Relaxed structures: Ba3W2O9

In Ba3W2O9, every Ba atom was replaced by Ca or Sr. Each began in the structure of Ba3W2O9, and the atoms and the lattice relaxed within its symmetry.

Ba3W2O9 (R-3m), relaxed in PBEsol+D3(BJ) (our DFT code):
{"group": "R-3m", "cell": {"a": 5.659, "c": 20.505}, "sites": [["Ba", "3a", 0, 0, 0], ["Ba", "6c", 0, 0, 0.2119], ["O", "9e", 0, 0.5, 0], ["O", "18h", 0.0111, 0.5056, 0.2275], ["W", "6c", 0, 0, 0.3952]]}

Ba3W2O9 (R-3m), relaxed in SOGGA (VASP):
{"group": "R-3m", "cell": {"a": 5.686, "c": 20.673}, "sites": [["Ba", "3a", 0, 0, 0], ["Ba", "6c", 0, 0, 0.2118], ["O", "9e", 0, 0.5, 0], ["O", "18h", 0.0116, 0.5058, 0.228], ["W", "6c", 0, 0, 0.3946]]}

Ba3W2O9 (R-3m), relaxed in r2SCAN+D3(BJ)-ATM (our DFT code):
{"group": "R-3m", "cell": {"a": 5.728, "c": 20.823}, "sites": [["Ba", "3a", 0, 0, 0], ["Ba", "6c", 0, 0, 0.2121], ["O", "9e", 0, 0.5, 0], ["O", "18h", 0.0158, 0.5079, 0.2288], ["W", "6c", 0, 0, 0.3946]]}

Ca3W2O9 (R-3m), unstable to distortion according to a learned potential, relaxed in PBEsol (VASP):
{"group": "R-3m", "cell": {"a": 5.419, "c": 19.692}, "sites": [["Ca", "3a", 0, 0, 0], ["Ca", "6c", 0, 0, 0.2019], ["O", "9e", 0, 0.5, 0], ["O", "18h", 0.0073, 0.5037, 0.7762], ["W", "6c", 0, 0, 0.3974]]}

Ca3W2O9 (R-3m), unstable to distortion according to a learned potential, relaxed in r2SCAN (our DFT code):
{"group": "R-3m", "cell": {"a": 5.427, "c": 19.717}, "sites": [["Ca", "3a", 0, 0, 0], ["Ca", "6c", 0, 0, 0.2026], ["O", "9e", 0, 0.5, 0], ["O", "18h", 0.0052, 0.5026, 0.7757], ["W", "6c", 0, 0, 0.3976]]}

Ca3W2O9 (R-3m), unstable to distortion according to a learned potential, relaxed in PBEsol+D3(BJ) (our DFT code):
{"group": "R-3m", "cell": {"a": 5.371, "c": 19.47}, "sites": [["Ca", "3a", 0, 0, 0], ["Ca", "6c", 0, 0, 0.2037], ["O", "9e", 0, 0.5, 0], ["O", "18h", 0.0091, 0.5046, 0.7767], ["W", "6c", 0, 0, 0.3982]]}

Ca3W2O9 (R-3m), unstable to distortion according to a learned potential, relaxed in SOGGA (VASP):
{"group": "R-3m", "cell": {"a": 5.409, "c": 19.639}, "sites": [["Ca", "3a", 0, 0, 0], ["Ca", "6c", 0, 0, 0.2027], ["O", "9e", 0, 0.5, 0], ["O", "18h", 0.0078, 0.5039, 0.7763], ["W", "6c", 0, 0, 0.3976]]}

Ca3W2O9 (R-3m), unstable to distortion according to a learned potential, relaxed in r2SCAN+D3(BJ)-ATM (our DFT code):
{"group": "R-3m", "cell": {"a": 5.413, "c": 19.651}, "sites": [["Ca", "3a", 0, 0, 0], ["Ca", "6c", 0, 0, 0.2032], ["O", "9e", 0, 0.5, 0], ["O", "18h", 0.0059, 0.503, 0.7759], ["W", "6c", 0, 0, 0.3978]]}

Sr3W2O9 (R-3m), relaxed in PBEsol (VASP):
{"group": "R-3m", "cell": {"a": 5.541, "c": 20.107}, "sites": [["O", "9e", 0, 0.5, 0], ["O", "18h", 0.0009, 0.5004, 0.2256], ["Sr", "3a", 0, 0, 0], ["Sr", "6c", 0, 0, 0.209], ["W", "6c", 0, 0, 0.3965]]}

Sr3W2O9 (R-3m), relaxed in PBEsol+D3(BJ) (our DFT code):
{"group": "R-3m", "cell": {"a": 5.49, "c": 19.868}, "sites": [["O", "9e", 0, 0.5, 0], ["O", "18h", 0.0009, 0.5004, 0.775], ["Sr", "3a", 0, 0, 0], ["Sr", "6c", 0, 0, 0.21], ["W", "6c", 0, 0, 0.3973]]}

Sr3W2O9 (R-3m), relaxed in SOGGA (VASP):
{"group": "R-3m", "cell": {"a": 5.529, "c": 20.053}, "sites": [["O", "9e", 0, 0.5, 0], ["O", "18h", 0.0005, 0.5002, 0.2254], ["Sr", "3a", 0, 0, 0], ["Sr", "6c", 0, 0, 0.2095], ["W", "6c", 0, 0, 0.3967]]}

Sr3W2O9 (R-3m), relaxed in r2SCAN+D3(BJ)-ATM (our DFT code):
{"group": "R-3m", "cell": {"a": 5.543, "c": 20.102}, "sites": [["O", "9e", 0, 0.5, 0], ["O", "18h", 0.0029, 0.5015, 0.226], ["Sr", "3a", 0, 0, 0], ["Sr", "6c", 0, 0, 0.2099], ["W", "6c", 0, 0, 0.3968]]}

Sr3W2O9 (R-3m), held on the lattice of Ba3W2O9, relaxed in HSE06 (our DFT code):
{"group": "R-3m", "cell": {"a": 5.731, "c": 20.946}, "sites": [["O", "9e", 0, 0.5, 0], ["O", "18h", 0.0147, 0.5073, 0.2297], ["Sr", "3a", 0, 0, 0], ["Sr", "6c", 0, 0, 0.2124], ["W", "6c", 0, 0, 0.3944]]}

Sr3W2O9 (R-3m), held on the lattice of Ba3W2O9, relaxed in PBEsol (VASP):
{"group": "R-3m", "cell": {"a": 5.702, "c": 20.738}, "sites": [["O", "9e", 0, 0.5, 0], ["O", "18h", 0.0095, 0.5047, 0.228], ["Sr", "3a", 0, 0, 0], ["Sr", "6c", 0, 0, 0.2078], ["W", "6c", 0, 0, 0.3946]]}

Sr3W2O9 (R-3m), held on the lattice of Ba3W2O9, relaxed in r2SCAN (our DFT code):
{"group": "R-3m", "cell": {"a": 5.742, "c": 20.902}, "sites": [["O", "9e", 0, 0.5, 0], ["O", "18h", 0.0133, 0.5067, 0.229], ["Sr", "3a", 0, 0, 0], ["Sr", "6c", 0, 0, 0.2108], ["W", "6c", 0, 0, 0.3947]]}

Sr3W2O9 (R-3m), held on the lattice of Ba3W2O9, relaxed in PBEsol+D3(BJ) (our DFT code):
{"group": "R-3m", "cell": {"a": 5.659, "c": 20.505}, "sites": [["O", "9e", 0, 0.5, 0], ["O", "18h", 0.0082, 0.5041, 0.2274], ["Sr", "3a", 0, 0, 0], ["Sr", "6c", 0, 0, 0.2083], ["W", "6c", 0, 0, 0.3953]]}

Sr3W2O9 (R-3m), held on the lattice of Ba3W2O9, relaxed in SOGGA (VASP):
{"group": "R-3m", "cell": {"a": 5.687, "c": 20.673}, "sites": [["O", "9e", 0, 0.5, 0], ["O", "18h", 0.0089, 0.5044, 0.2278], ["Sr", "3a", 0, 0, 0], ["Sr", "6c", 0, 0, 0.2085], ["W", "6c", 0, 0, 0.3948]]}

Sr3W2O9 (R-3m), held on the lattice of Ba3W2O9, relaxed in r2SCAN+D3(BJ)-ATM (our DFT code):
{"group": "R-3m", "cell": {"a": 5.728, "c": 20.824}, "sites": [["O", "9e", 0, 0.5, 0], ["O", "18h", 0.0126, 0.5063, 0.2287], ["Sr", "3a", 0, 0, 0], ["Sr", "6c", 0, 0, 0.2102], ["W", "6c", 0, 0, 0.3948]]}
